Relaxed structures: Rb2TiCl6

In Rb2TiCl6, every Ti atom was replaced by Zr or Sn. Each began in the structure of Rb2TiCl6, and the atoms and the lattice relaxed within its symmetry.

Rb2TiCl6 (Fm-3m), relaxed in r2SCAN (VASP):
{"group": "Fm-3m", "cell": {"a": 9.98}, "sites": [["Cl", "24e", 0, 0, 0.2355], ["Rb", "8c", 0.25, 0.25, 0.25], ["Ti", "4a", 0, 0, 0]]}

Rb2ZrCl6 (Fm-3m), relaxed in r2SCAN (VASP):
{"group": "Fm-3m", "cell": {"a": 10.192}, "sites": [["Cl", "24e", 0, 0, 0.2425], ["Rb", "8c", 0.25, 0.25, 0.25], ["Zr", "4a", 0, 0, 0]]}

Rb2SnCl6 (Fm-3m), relaxed in r2SCAN (VASP):
{"group": "Fm-3m", "cell": {"a": 10.155}, "sites": [["Cl", "24e", 0, 0, 0.241], ["Rb", "8c", 0.25, 0.25, 0.25], ["Sn", "4a", 0, 0, 0]]}

Rb2ZrCl6 (Fm-3m), held on the lattice of Rb2TiCl6, relaxed in r2SCAN (VASP):
{"group": "Fm-3m", "cell": {"a": 9.978}, "sites": [["Cl", "24e", 0, 0, 0.2468], ["Rb", "8c", 0.25, 0.25, 0.25], ["Zr", "4a", 0, 0, 0]]}

Rb2ZrCl6 (Fm-3m), held on the lattice of Rb2TiCl6, relaxed in PBEsol (VASP):
{"group": "Fm-3m", "cell": {"a": 9.886}, "sites": [["Cl", "24e", 0, 0, 0.2478], ["Rb", "8c", 0.25, 0.25, 0.25], ["Zr", "4a", 0, 0, 0]]}
